Orthorhombic Zr3Ag3Au2 from first principles

Zr3Ag3Au2 was built from Zr3Ag3Hg2 (Pmm2; itself made from Ag3Sn by substitution) by replacing Hg by Au.

How was it computed?
Structure relaxed by PBEsol in a DFT program. Relaxed separately: the machine-learned potential PET-OMat-S.

Computing times, on virtual CPUs of a shared Intel Xeon (Granite Rapids) server
Method | k-points | One run
PBEsol | 7×6×7 | 3.3 min on 1 CPU
r2SCAN+D3(BJ) | 7×6×7 | 3.1 min on 2 CPUs
PET-OMat-S | n/a | under 1 s on 1 CPU
One run is the wall time to compute the 8-atom cell from scratch, at fixed geometry with those k-points, plus any analysis of its bands, orbitals and charges, which differs between methods.

A machine-learned potential finds that this structure, once disturbed, distorts and gains at least 57 meV per atom. The density of states is a broadened average over interpolated bands, and can be 20% or more from the value at the Fermi level itself.

Where are the atoms?
{"space_group": "Pmm2 (No. 25)", "abc_angstrom": [4.82, 5.798, 5.286], "angles": [90, 90, 90], "sites": [["Zr", "1c", 0.5, 0, 0.6501], ["Zr", "2h", 0.5, 0.2508, 0.1623], ["Ag", "1b", 0, 0.5, 0.3638], ["Ag", "2g", 0, 0.2563, 0.8354], ["Au", "1a", 0, 0, 0.3205], ["Au", "1d", 0.5, 0.5, 0.6703]]}

What is known of its stability?
At 0 K, PET-OMat-S finds it unstable, with imaginary vibration at the zone centre (down to 54i cm⁻¹).

What does the calculation predict?
Property | PBEsol | PET-OMat-S
Formation energy (eV/atom) | −0.177 | −0.144
Volume per atom (Å³) | 18.47 | 19.41
Density of states at E_F (states/eV per atom) | 0.59 | n/a

It has no band gap in PBEsol, and the states at the Fermi level are mainly Zr d.